Relaxed structures: PdNiGe2

In PdNiGe2, every Ni atom was replaced by Ti, Co or Pt. Each began in the structure of PdNiGe2, and the atoms and the lattice relaxed within its symmetry.

PdPtGe2 (Pmm2), held on the lattice of PdNiGe2, relaxed in PBEsol (Quantum ESPRESSO):
{"group": "Pmm2", "cell": {"a": 3.337, "b": 3.354, "c": 5.037}, "sites": [["Ge", "1a", 0, 0, 0.1624], ["Ge", "1d", 0.5, 0.5, 0.8386], ["Pd", "1d", 0.5, 0.5, 0.3384], ["Pt", "1a", 0, 0, 0.6606]]}
